Relaxed structures: Sr2TiReO6

In Sr2TiReO6, every Sr atom was replaced by Ca, Ba or Pb. Each began in the structure of Sr2TiReO6, and the atoms and the lattice relaxed within its symmetry.

Ba2TiReO6 (Fm-3m), held on the lattice of Sr2TiReO6, relaxed in PBEsol (Quantum ESPRESSO):
{"group": "Fm-3m", "cell": {"a": 7.815}, "sites": [["Ba", "8c", 0.25, 0.25, 0.25], ["O", "24e", 0, 0, 0.2497], ["Re", "4a", 0, 0, 0], ["Ti", "4b", 0, 0, 0.5]]}
